Relaxed structures: CdZnHf2O6

In CdZnHf2O6, every Hf atom was replaced by Ge or Sn. Each began in the structure of CdZnHf2O6, and the atoms and the lattice relaxed within its symmetry.

CdZnHf2O6 (R3), relaxed in r2SCAN (GPAW):
{"group": "R3", "cell": {"a": 5.439, "c": 14.403}, "sites": [["Cd", "3a", 0, 0, 0.6326], ["Hf", "3a", 0, 0, 0.1471], ["Hf", "3a", 0, 0, 0.8498], ["O", "9b", 0.0223, 0.6668, 0.4222], ["O", "9b", 0.0632, 0.3585, 0.9138], ["Zn", "3a", 0, 0, 0.3624]]}

CdZnHf2O6 (R3), relaxed in WC (SIESTA):
{"group": "R3", "cell": {"a": 5.426, "c": 14.27}, "sites": [["Cd", "3a", 0, 0, 0.6314], ["Hf", "3a", 0, 0, 0.1453], ["Hf", "3a", 0, 0, 0.8509], ["O", "9b", 0.001, 0.6915, 0.7558], ["O", "9b", 0.0668, 0.3604, 0.9148], ["Zn", "3a", 0, 0, 0.3606]]}

CdZnGe2O6 (R3), relaxed in WC (SIESTA):
{"group": "R3", "cell": {"a": 5.11, "c": 14.258}, "sites": [["Cd", "3a", 0, 0, 0.6282], ["Ge", "3a", 0, 0, 0.1556], ["Ge", "3a", 0, 0, 0.8431], ["O", "9b", 0.0147, 0.6461, 0.4249], ["O", "9b", 0.0752, 0.3496, 0.9105], ["Zn", "3a", 0, 0, 0.3671]]}

CdZnSn2O6 (R3), relaxed in WC (SIESTA):
{"group": "R3", "cell": {"a": 5.456, "c": 14.289}, "sites": [["Cd", "3a", 0, 0, 0.6286], ["O", "9b", 0.0274, 0.6684, 0.4205], ["O", "9b", 0.0665, 0.3632, 0.9168], ["Sn", "3a", 0, 0, 0.1472], ["Sn", "3a", 0, 0, 0.8497], ["Zn", "3a", 0, 0, 0.3627]]}

CdZnGe2O6 (R3), held on the lattice of CdZnHf2O6, relaxed in PBEsol (VASP):
{"group": "R3", "cell": {"a": 5.418, "c": 14.329}, "sites": [["Cd", "3a", 0, 0, 0.6279], ["Ge", "3a", 0, 0, 0.16], ["Ge", "3a", 0, 0, 0.8399], ["O", "9b", 0.0133, 0.6456, 0.4237], ["O", "9b", 0.0587, 0.3429, 0.9003], ["Zn", "3a", 0, 0, 0.4001]]}

CdZnGe2O6 (R3), held on the lattice of CdZnHf2O6, relaxed in WC (SIESTA):
{"group": "R3", "cell": {"a": 5.426, "c": 14.27}, "sites": [["Cd", "3a", 0, 0, 0.374], ["Ge", "3a", 0, 0, 0.1573], ["Ge", "3a", 0, 0, 0.8425], ["O", "9b", 0.0156, 0.4014, 0.4263], ["O", "9b", 0.0359, 0.6865, 0.9092], ["Zn", "3a", 0, 0, 0.6197]]}
